Computed properties of K2HgTe (Fm-3m)

The starting structure is a calculated one from the Alexandria database (agm002687708).

We optimised the atoms and lattice with plane-wave HSE06 in VASP, keeping the symmetry. We then ran MS2 (GPAW) on the result. For comparison we relaxed it with r2SCAN (VASP) and the machine-learned potential PET-OMat-S.

Computing times, on virtual CPUs of a shared AMD EPYC server
Method | k-points | One run
HSE06 (VASP) | 4×4×4 | not given
r2SCAN (VASP) | 6×6×6 | not given
MS2 (GPAW) | 6×6×6 | 2.5 min on 2 CPUs
rMS-RPBEl (VASP) | 6×6×6 | not given
DSH (VASP) | 3×3×3 | not given
PET-OMat-S | n/a | 1 s on 1 CPU
One run is the wall time to compute the 4-atom cell from scratch, at fixed geometry with those k-points, plus any analysis of its bands, orbitals and charges, which differs between methods. One run of DSH (VASP) leaves out the run for its permittivity. Semilocal runs correct the energies, forces and stresses of HSE06 (VASP) for a coarse k-mesh, and a single run's time leaves them out.

Spin-orbit coupling is left out of the properties listed below, though the crystal holds Hg and Te.

Cubic, Fm-3m (No. 225), with a = 8.378 Å
K 8c (1/4, 1/4, 1/4)
Te 4b (0, 0, 1/2)
Hg 4a (0, 0, 0)

Band gap (eV): HSE06 gives 2.36, r2SCAN gives 2.18, MS2 gives 1.94
Formation energy (eV/atom): HSE06 gives −0.838, r2SCAN gives −0.916, PET-OMat-S gives −0.779
Volume per atom (Å³): HSE06 gives 36.75, r2SCAN gives 35.71, PET-OMat-S gives 37.14
Bulk modulus (GPa): PET-OMat-S gives 14
Harmonic-mean electron mass (m_e): r2SCAN gives 0.358
Harmonic-mean hole mass (m_e): r2SCAN gives 0.56
Shear modulus (GPa): PET-OMat-S gives 9
Debye temperature from elasticity (K): PET-OMat-S gives 141
Highest TO phonon at Γ (cm⁻¹): r2SCAN gives 114, PET-OMat-S gives 107

In HSE06 the gap is direct; the valence edge is mainly Te p and Hg s; the conduction edge is mainly Hg p and Te s. LDA in the program Quantum ESPRESSO disagrees on the volume per atom, giving 31.27 Å³. rMS-RPBEl in the program VASP disagrees on the volume per atom, giving 39.94 Å³.

At 0 K, PBEsol in the program VASP finds no imaginary vibration at the zone centre.